Relaxed structures: MoO3

In MoO3, every O atom was replaced by S or Se. Each began in the structure of MoO3, and the atoms and the lattice relaxed within its symmetry.

MoO3 (Pnma), relaxed in rev-vdW-DF2 (VASP):
{"group": "Pnma", "cell": {"a": 14.137, "b": 3.703, "c": 3.902}, "sites": [["Mo", "4c", 0.1031, 0.25, 0.0711], ["O", "4c", 0.0654, 0.75, 0.999], ["O", "4c", 0.087, 0.25, 0.5195], ["O", "4c", 0.2217, 0.25, 0.0319]]}

MoS3 (Pnma), relaxed in rev-vdW-DF2 (VASP):
{"group": "Pnma", "cell": {"a": 14.365, "b": 4.441, "c": 5.987}, "sites": [["Mo", "4c", 0.1011, 0.25, 0.1408], ["S", "4c", 0.0637, 0.75, 0.008], ["S", "4c", 0.0944, 0.25, 0.4949], ["S", "4c", 0.2438, 0.25, 0.0455]]}

MoSe3 (Pnma), relaxed in rev-vdW-DF2 (VASP):
{"group": "Pnma", "cell": {"a": 13.212, "b": 4.753, "c": 6.58}, "sites": [["Mo", "4c", 0.1071, 0.25, 0.1413], ["Se", "4c", 0.074, 0.75, 0.0109], ["Se", "4c", 0.0929, 0.25, 0.4899], ["Se", "4c", 0.2283, 0.75, 0.5349]]}
